Relaxed structures: NbW2S6

Sheets with different numbers of layers were taken from layered NbW2S6, stacked as in the bulk. Each sheet stands free in vacuum, and its atoms and in-plane lattice relaxed.

NbW2S6 (Cm), relaxed in PBE+D3(BJ) (VASP):
{"group": "Cm", "cell": {"a": 11.949, "b": 3.21, "c": 9.486, "beta": 119.57}, "sites": [["Nb", "2a", 0.3325, 0, 0.6638], ["S", "2a", 0.0643, 0.5, 0.8637], ["S", "2a", 0.1573, 0.5, 0.5796], ["S", "2a", 0.2295, 0, 0.1939], ["S", "2a", 0.3311, 0, 0.9223], ["S", "2a", 0.3947, 0.5, 0.5207], ["S", "2a", 0.4956, 0.5, 0.252], ["W", "2a", 0.0029, 0, 0.0035], ["W", "2a", 0.1669, 0.5, 0.3319]]}

A sheet of NbW2S6 (Cm), 1 layer, relaxed in PBE+D3(BJ) (VASP):
9
Lattice="8.5275 -0.0018 0 -0.6081 3.1644 0 0 0 16.1502" pbc="T T F"
S 3.611 0.694 6.499
S 0.621 1.76 6.519
S 6.135 2.82 6.524
W 1.817 0.349 8.074
W 7.343 1.411 8.074
Nb 4.24 2.456 8.074
S 3.611 0.694 9.649
S 0.621 1.76 9.629
S 6.135 2.82 9.624

A sheet of NbW2S6 (Cm), 2 layers, relaxed in PBE+D3(BJ) (VASP):
18
Lattice="8.5146 -0.0006 0 -0.6067 3.1572 0 0 0 22.0527" pbc="T T F"
S 3.606 0.693 6.48
S 0.622 1.756 6.507
S 6.129 2.815 6.509
W 1.818 0.349 8.067
W 7.335 1.41 8.068
Nb 4.238 2.451 8.064
S 3.613 0.694 9.632
S 0.622 1.756 9.616
S 6.123 2.814 9.61
S 0.011 0.002 12.433
S 5.509 1.059 12.438
S 2.395 2.097 12.419
Nb 3.628 0.697 13.991
W 0.599 1.752 13.985
W 6.116 2.812 13.981
S 0.01 0.002 15.543
S 5.519 1.061 15.541
S 2.388 2.096 15.571
